Crystal record: Ca2CoMoO6 (I4/m)

The starting structure is that of Sr2ZnWO6 (I4/m), with Zn replaced by Co, W replaced by Mo, and Sr replaced by Ca.

Method
VASP relaxed the atoms and the lattice in PBE+U, with PBE PAW potentials (O, Ca_pv, Co, Mo_pv), a 520 eV cutoff, Gaussian smearing of 0.05 eV, U = 3.32 eV on Co d, U = 4.38 eV on Mo d and 5×5×5 k-points along the computed cell's own vectors. r2SCAN was run once at that geometry, with no U, from the same starting spins. The spins are collinear and spin–orbit coupling is left out, so no moment has an orbital part. An atom's moment is the part within a sphere round it, so the atoms' moments needn't add up to the cell's. In a test, such moments on V to Ni lay typically 0.2 to 0.4 μB from measured ordered moments. In a test, a search of spin orders like the one below ended with antiparallel spins for three in four known antiferromagnets, and with parallel ones for seven in eight ferromagnets.

Computing times, on virtual CPUs of a shared Intel Xeon server
Method | k-points | Work | Runs | Total CPU time
PBE+U (VASP) | 5×5×5 | 1 cell of 20 atoms, relaxed | 9 | 9.6 h
r2SCAN (VASP) | 5×5×5 | 1 cell of 20 atoms, fixed geometry | 1 | 3.3 h
A total includes any relaxation, mostly from another method's geometry, and further runs for band edges, spin states, other properties or references, whose cells and meshes can differ.

A machine-learned potential finds that the relaxed structure, once disturbed, distorts and gains about 36 meV per atom or more. The PBE+U formation energy is against the pure elements, each relaxed by the same method but with no U on Co or Mo. It includes the fitted corrections of Wang et al. (2021) that the Materials Project uses: −0.687 eV for each O, −1.638 eV for each Co and −3.202 eV for each Mo. In a test on known compounds, such values lay typically 0.05 eV per atom from measured enthalpies, and over 0.18 in one case of ten. It doesn't show whether the crystal is stable against other compounds.

Structure
The crystal is tetragonal (I4/m). Its 20-atom cell in extended XYZ format, in Å:
20
Lattice="0 -5.4195 0 -2.7097 -2.7097 4.0184 -8.1292 -2.7097 -4.0184" pbc="T T T"
O -7.096 -6.368 0
O -9.162 -9.891 0
O -9.891 -7.096 0
O -6.368 -3.743 0
O -8.129 -8.129 -2.1
O -5.419 -5.419 -1.919
O -1.677 -0.948 0
O -3.743 -4.471 0
O -4.471 -7.096 0
O -0.948 -3.743 0
O -5.419 -5.419 1.919
O -2.71 -2.71 2.1
Ca -5.419 -2.71 -2.009
Ca -8.129 -5.419 -2.009
Ca -2.71 -5.419 2.009
Ca -5.419 -8.129 2.009
Co -8.129 -8.129 0
Co -2.71 -2.71 0
Mo 0 0 0
Mo -5.419 -5.419 0

Spin moments in μB, in the same order of atoms:
PBE+U: 0.03 0.03 0.03 0.03 0.02 0.02 −0.03 −0.03 −0.03 −0.03 −0.02 −0.02 0.00 0.00 0.00 0.00 2.68 −2.68 0.00 0.00
r2SCAN: 0.05 0.05 0.05 0.05 0.03 0.03 −0.05 −0.05 −0.05 −0.05 −0.03 −0.03 0.00 0.00 0.00 0.00 2.65 −2.65 0.00 0.00

Results
Property | Method and value
Net spin moment of the 20-atom cell | PBE+U gives 0.00 μB, r2SCAN gives 0.00 μB
Formation energy | PBE+U gives −2.502 eV/atom
Volume | PBE+U gives 11.80 Å³ per atom

In PBE+U the state given has antiparallel spins that cancel, and a gap at the computed k-points. Its spins started with sizes of 4 μB on Co. The cell was doubled to hold this order. The crystal was first relaxed from a start with parallel spins, and two other patterns of signs were then tried at that geometry. The lower lay 21 meV per atom of Co below the first state, so it was relaxed in its turn and is the one given. The first had parallel spins, with a net moment of 6.00 μB for this cell. An order that wasn't tried may lie lower. The relaxation kept the symmetry of the atoms and their starting spins. Any distortions of under 0.02 Å were then averaged out.